Tetragonal MgCoPt2B from first principles

MgCoPt2B was built from MgCoNi2B (P4/mmm) by replacing Ni by Pt.

The geometry is from r2SCAN (our DFT code, 500 eV cutoff) under symmetry constraints. Single-point runs followed with RPA@r2SCAN (VASP). Values from the hybrid HSE06 (our DFT code) and PBEsol (our DFT code) follow a separate relaxation.

Computing times, on virtual CPUs of a shared Intel Xeon server
Method | k-points | One run
r2SCAN (our DFT code) | 10×10×10 | 90 s on 1 CPU
r2SCAN (VASP) | 10×10×10 | not given
PBEsol (our DFT code) | 10×10×10 | 47 s on 1 CPU
MGGAC (VASP) | 10×10×10 | not given
SCAN (VASP) | 10×10×10 | not given
HSE06 (our DFT code) | 10×10×10 | 62 s on 8 CPUs
RPA@r2SCAN (VASP) | n/a | not given
PBEsol+DMFT (w2dynamics) | 14×14×14 | not given
One run is the wall time to compute the 5-atom cell from scratch, at fixed geometry with those k-points, plus any analysis of its bands, orbitals and charges, which differs between methods. The RPA's time for a cell covers about twenty starts of its program, on the primitive cell and several k-meshes, which count as one run. DMFT's k-points and times are for primitive cells, which can have fewer atoms, and one run covers its bands and all the iterations of its loop.

A machine-learned potential finds that this structure, once disturbed, distorts and gains at least 13 meV per atom. The properties listed below are for a state with no moment on Co. The RPA's numerical error is about 5 meV per atom in a crystal with a clear gap and 15 in one without, or at times three times that, so it doesn't resolve smaller differences. Its formation energies count from magnetic elements whose own energies can be 0.1 to 0.2 eV per atom off.

The crystal is tetragonal (P4/mmm). Its primitive cell in POSCAR format:
MgCoPt2B
1.0
4.158 0 0
0 4.158 0
0 0 3.8259
B Mg Co Pt
1 1 1 2
Direct
0.5 0.5 0.5
0 0 0
0.5 0.5 0
0 0.5 0.5
0.5 0 0.5

At 0 K, r2SCAN finds it unstable against strain.

Property | Method and value
Formation energy (eV/atom) | r2SCAN gives −0.364, HSE06 gives −0.360, PBEsol gives −0.393, RPA@r2SCAN gives −0.342
Volume per atom (Å³) | r2SCAN gives 13.23, HSE06 gives 13.10, PBEsol gives 13.10
Highest TO phonon at Γ (cm⁻¹) | HSE06 gives 573, PBEsol gives 621

It has no band gap in r2SCAN. It has none in HSE06 either. Dynamical mean-field theory (PBEsol+DMFT in w2dynamics; U = 7.3 eV and J = 0.88 eV on Co d) describes the paramagnet at 600 K. Such results depend on U and J. The paramagnet is a Fermi liquid. It has a mass enhancement of 1.5 and no large unscreened d moment.